Relaxed structures: Mn3CuAs2

The amount of P in Mn3CuAs2 was varied, by putting it in place of one As atom (next to 4 Cu and 5 Mn) in cells of 24 and 12 atoms. In each cell the atoms and the lattice relaxed.

P substituting for As (next to 4 Cu and 5 Mn) in Mn3CuAs2 (P4mm), 12.5% P, spin-polarized, relaxed in PBEsol (VASP):
{"group": "I4mm", "cell": {"a": 7.289, "c": 11.838}, "sites": [["As", "2a", 0, 0, 0.1152], ["As", "4b", 0, 0.5, 0.1175], ["As", "8c", 0.2496, 0.2496, 0.3828], ["Cu", "8c", 0.2405, 0.2405, 0.584], ["Mn", "2a", 0, 0, 0.4277], ["Mn", "2a", 0, 0, 0.9115], ["Mn", "4b", 0, 0.5, 0.4125], ["Mn", "8d", 0, 0.2484, 0.2484], ["Mn", "8d", 0, 0.2484, 0.7491], ["P", "2a", 0, 0, 0.6283]]}

P substituting for As (next to 4 Cu and 5 Mn) in Mn3CuAs2 (P4mm), 25% P, spin-polarized, relaxed in PBEsol (VASP):
12
Lattice="-3.6304 3.6304 0 -3.6304 -3.6304 0 3.6304 0 5.8929" pbc="T T T"
As -3.63 0 1.558
As 0 0 1.558
Mn -1.815 1.815 1.916
Mn -1.815 -1.815 2.063
Cu -3.63 0 3.927
Cu 0 0 3.927
As -1.815 1.815 4.322
P -1.815 -1.815 4.42
Mn -0.018 -1.815 5.863
Mn -1.815 -0.018 5.863
Mn 1.815 0.018 5.863
Mn 0.018 1.815 5.863
